Relaxed structures: Pt2Si

The amount of Zn in Pt2Si was varied, by putting it in place of one Pt atom in cells of 48, 24 and 12 atoms. In each cell the atoms and the lattice relaxed.

Zn substituting for Pt in Pt2Si (I4/mmm), 3.12% Zn, relaxed in r2SCAN:
{"group": "I-42m", "cell": {"a": 11.134, "c": 11.98}, "sites": [["Pt", "2a", 0, 0, 0], ["Pt", "4c", 0, 0.5, 0], ["Pt", "4d", 0, 0.5, 0.25], ["Pt", "4e", 0, 0, 0.2512], ["Pt", "8f", 0, 0.2506, 0], ["Pt", "8g", 0, 0.2428, 0.5], ["Pt", "8i", 0.2482, 0.2482, 0.252], ["Pt", "8i", 0.2493, 0.2493, 0.5001], ["Pt", "16j", 0.0008, 0.2506, 0.7517], ["Si", "8i", 0.125, 0.125, 0.1244], ["Si", "8i", 0.1288, 0.1288, 0.6304], ["Si", "16j", 0.1231, 0.3739, 0.376], ["Zn", "2b", 0, 0, 0.5]]}

Zn substituting for Pt in Pt2Si (I4/mmm), 3.12% Zn, relaxed in PBEsol:
{"group": "I-42m", "cell": {"a": 11.097, "c": 11.941}, "sites": [["Pt", "2a", 0, 0, 0], ["Pt", "4c", 0, 0.5, 0], ["Pt", "4d", 0, 0.5, 0.25], ["Pt", "4e", 0, 0, 0.2508], ["Pt", "8f", 0, 0.2506, 0], ["Pt", "8g", 0, 0.243, 0.5], ["Pt", "8i", 0.2483, 0.2483, 0.252], ["Pt", "8i", 0.2493, 0.2493, 0.5001], ["Pt", "16j", 0.0008, 0.2505, 0.7518], ["Si", "8i", 0.125, 0.125, 0.1243], ["Si", "8i", 0.1285, 0.1285, 0.6302], ["Si", "16j", 0.1231, 0.3738, 0.3759], ["Zn", "2b", 0, 0, 0.5]]}

Zn substituting for Pt in Pt2Si (I4/mmm), 6.25% Zn, relaxed in r2SCAN:
{"group": "I-4m2", "cell": {"a": 7.867, "c": 12.01}, "sites": [["Pt", "2a", 0, 0, 0], ["Pt", "2b", 0, 0, 0.5], ["Pt", "2c", 0, 0.5, 0.25], ["Pt", "4e", 0, 0, 0.2514], ["Pt", "4f", 0, 0.5, 0.5003], ["Pt", "8g", 0.2488, 0.2488, 0.5], ["Pt", "8h", 0.2438, 0.2562, 0.75], ["Si", "8i", 0, 0.2453, 0.8785], ["Si", "8i", 0, 0.2504, 0.3738], ["Zn", "2d", 0, 0.5, 0.75]]}

Zn substituting for Pt in Pt2Si (I4/mmm), 6.25% Zn, relaxed in PBEsol:
{"group": "I-4m2", "cell": {"a": 7.836, "c": 11.986}, "sites": [["Pt", "2a", 0, 0, 0], ["Pt", "2b", 0, 0, 0.5], ["Pt", "2c", 0, 0.5, 0.25], ["Pt", "4e", 0, 0, 0.2512], ["Pt", "4f", 0, 0.5, 0.0002], ["Pt", "8g", 0.2488, 0.2488, 0.5], ["Pt", "8h", 0.244, 0.256, 0.75], ["Si", "8i", 0, 0.2458, 0.8784], ["Si", "8i", 0, 0.2501, 0.3737], ["Zn", "2d", 0, 0.5, 0.75]]}

Zn substituting for Pt in Pt2Si (I4/mmm), 12.5% Zn, relaxed in r2SCAN:
{"group": "I-42m", "cell": {"a": 5.549, "c": 12.124}, "sites": [["Pt", "2a", 0, 0, 0], ["Pt", "4c", 0, 0.5, 0], ["Pt", "4d", 0, 0.5, 0.25], ["Pt", "4e", 0, 0, 0.263], ["Si", "8i", 0.2365, 0.2365, 0.8716], ["Zn", "2b", 0, 0, 0.5]]}

Zn substituting for Pt in Pt2Si (I4/mmm), 12.5% Zn, relaxed in PBEsol:
{"group": "I-42m", "cell": {"a": 5.525, "c": 12.11}, "sites": [["Pt", "2a", 0, 0, 0], ["Pt", "4c", 0, 0.5, 0], ["Pt", "4d", 0, 0.5, 0.25], ["Pt", "4e", 0, 0, 0.2627], ["Si", "8i", 0.2367, 0.2367, 0.8718], ["Zn", "2b", 0, 0, 0.5]]}
